Relaxed structures: HfNi7As2

One point defect at a time was put into HfNi7As2: Ni vacancy (4-fold site); As vacancy; Hf vacancy. The perfect cell has 50 atoms. Its lattice was held, and the atoms relaxed.

HfNi7As2 (I4/mmm), relaxed in r2SCAN:
{"group": "I4/mmm", "cell": {"a": 3.698, "c": 19.027}, "sites": [["As", "4e", 0, 0, 0.3258], ["Hf", "2a", 0, 0, 0], ["Ni", "2b", 0, 0, 0.5], ["Ni", "4d", 0, 0.5, 0.25], ["Ni", "8g", 0, 0.5, 0.098]]}

HfNi7As2 (I4/mmm), relaxed in PBEsol:
{"group": "I4/mmm", "cell": {"a": 3.722, "c": 18.54}, "sites": [["As", "4e", 0, 0, 0.3251], ["Hf", "2a", 0, 0, 0], ["Ni", "2b", 0, 0, 0.5], ["Ni", "4d", 0, 0.5, 0.25], ["Ni", "8g", 0, 0.5, 0.0991]]}

A neutral Ni vacancy (4-fold site) in HfNi7As2 (I4/mmm), 50-atom cell, relaxed in r2SCAN:
{"group": "I-4", "cell": {"a": 8.269, "c": 19.027}, "sites": [["As", "4e", 0, 0, 0.3259], ["As", "8g", 0.0953, 0.6856, 0.178], ["As", "8g", 0.0966, 0.7026, 0.8263], ["Hf", "2a", 0, 0, 0], ["Hf", "8g", 0.1017, 0.7006, 0.5007], ["Ni", "2b", 0, 0, 0.5], ["Ni", "2d", 0, 0.5, 0.75], ["Ni", "4f", 0, 0.5, 0.0961], ["Ni", "4f", 0, 0.5, 0.5988], ["Ni", "8g", 0.0983, 0.2014, 0.4015], ["Ni", "8g", 0.0988, 0.2008, 0.0987], ["Ni", "8g", 0.0988, 0.1928, 0.2491], ["Ni", "8g", 0.0991, 0.6995, 0.9992], ["Ni", "8g", 0.1001, 0.2009, 0.5988], ["Ni", "8g", 0.1064, 0.1968, 0.8996], ["Ni", "8g", 0.107, 0.202, 0.7502]]}

A neutral Ni vacancy (4-fold site) in HfNi7As2 (I4/mmm), 50-atom cell, relaxed in PBEsol:
{"group": "I-4", "cell": {"a": 8.323, "c": 18.54}, "sites": [["As", "4e", 0, 0, 0.3262], ["As", "8g", 0.0925, 0.6826, 0.1796], ["As", "8g", 0.0958, 0.7023, 0.826], ["Hf", "2a", 0, 0, 0], ["Hf", "8g", 0.1022, 0.701, 0.501], ["Ni", "2b", 0, 0, 0.5], ["Ni", "2d", 0, 0.5, 0.75], ["Ni", "4f", 0, 0.5, 0.0957], ["Ni", "4f", 0, 0.5, 0.5998], ["Ni", "8g", 0.0983, 0.2029, 0.4004], ["Ni", "8g", 0.0985, 0.2012, 0.0998], ["Ni", "8g", 0.0987, 0.6996, 0.9988], ["Ni", "8g", 0.1005, 0.2011, 0.5999], ["Ni", "8g", 0.1005, 0.1924, 0.2496], ["Ni", "8g", 0.1074, 0.2003, 0.7499], ["Ni", "8g", 0.1079, 0.1952, 0.8981]]}

A neutral As vacancy in HfNi7As2 (I4/mmm), 50-atom cell, relaxed in r2SCAN:
{"group": "I4", "cell": {"a": 8.269, "c": 19.027}, "sites": [["As", "2a", 0, 0, 0.5255], ["As", "8c", 0.0983, 0.7038, 0.0243], ["As", "8c", 0.1093, 0.6968, 0.3736], ["Hf", "2a", 0, 0, 0.201], ["Hf", "8c", 0.099, 0.7026, 0.7017], ["Ni", "2a", 0, 0, 0.7016], ["Ni", "4b", 0, 0.5, 0.1012], ["Ni", "4b", 0, 0.5, 0.2991], ["Ni", "4b", 0, 0.5, 0.4497], ["Ni", "8c", 0.0958, 0.1891, 0.9463], ["Ni", "8c", 0.096, 0.1913, 0.801], ["Ni", "8c", 0.0965, 0.2025, 0.4487], ["Ni", "8c", 0.0974, 0.2017, 0.2995], ["Ni", "8c", 0.0994, 0.6998, 0.2008], ["Ni", "8c", 0.1006, 0.2006, 0.1023], ["Ni", "8c", 0.1006, 0.201, 0.601]]}

A neutral As vacancy in HfNi7As2 (I4/mmm), 50-atom cell, relaxed in PBEsol:
{"group": "I4", "cell": {"a": 8.323, "c": 18.54}, "sites": [["As", "2a", 0, 0, 0.1251], ["As", "8c", 0.0981, 0.7044, 0.6238], ["As", "8c", 0.1089, 0.697, 0.9742], ["Hf", "2a", 0, 0, 0.8012], ["Hf", "8c", 0.0988, 0.7029, 0.3017], ["Ni", "2a", 0, 0, 0.3011], ["Ni", "4b", 0, 0.5, 0.05], ["Ni", "4b", 0, 0.5, 0.2001], ["Ni", "4b", 0, 0.5, 0.4], ["Ni", "8c", 0.0945, 0.1875, 0.5457], ["Ni", "8c", 0.0952, 0.19, 0.4021], ["Ni", "8c", 0.0972, 0.2028, 0.0489], ["Ni", "8c", 0.0975, 0.202, 0.9006], ["Ni", "8c", 0.0996, 0.6997, 0.801], ["Ni", "8c", 0.1004, 0.2003, 0.7016], ["Ni", "8c", 0.1008, 0.2013, 0.1998]]}

A neutral Hf vacancy in HfNi7As2 (I4/mmm), 50-atom cell, relaxed in r2SCAN:
{"group": "I4/m", "cell": {"a": 8.269, "c": 19.027}, "sites": [["As", "4e", 0, 0, 0.3281], ["As", "16i", 0.0968, 0.7069, 0.1724], ["Hf", "8h", 0.093, 0.6961, 0.5], ["Ni", "2b", 0, 0, 0.5], ["Ni", "4d", 0, 0.5, 0.25], ["Ni", "8g", 0, 0.5, 0.1], ["Ni", "8h", 0.0989, 0.7105, 0], ["Ni", "16i", 0.0953, 0.1929, 0.0929], ["Ni", "16i", 0.1008, 0.2011, 0.2526], ["Ni", "16i", 0.1053, 0.1996, 0.4018]]}

A neutral Hf vacancy in HfNi7As2 (I4/mmm), 50-atom cell, relaxed in PBEsol:
{"group": "I4/m", "cell": {"a": 8.323, "c": 18.54}, "sites": [["As", "4e", 0, 0, 0.327], ["As", "16i", 0.0971, 0.7061, 0.1726], ["Hf", "8h", 0.0944, 0.6969, 0.5], ["Ni", "2b", 0, 0, 0.5], ["Ni", "4d", 0, 0.5, 0.25], ["Ni", "8g", 0, 0.5, 0.1007], ["Ni", "8h", 0.0993, 0.7071, 0], ["Ni", "16i", 0.0957, 0.1926, 0.0936], ["Ni", "16i", 0.1009, 0.2014, 0.2519], ["Ni", "16i", 0.1044, 0.1995, 0.4008]]}
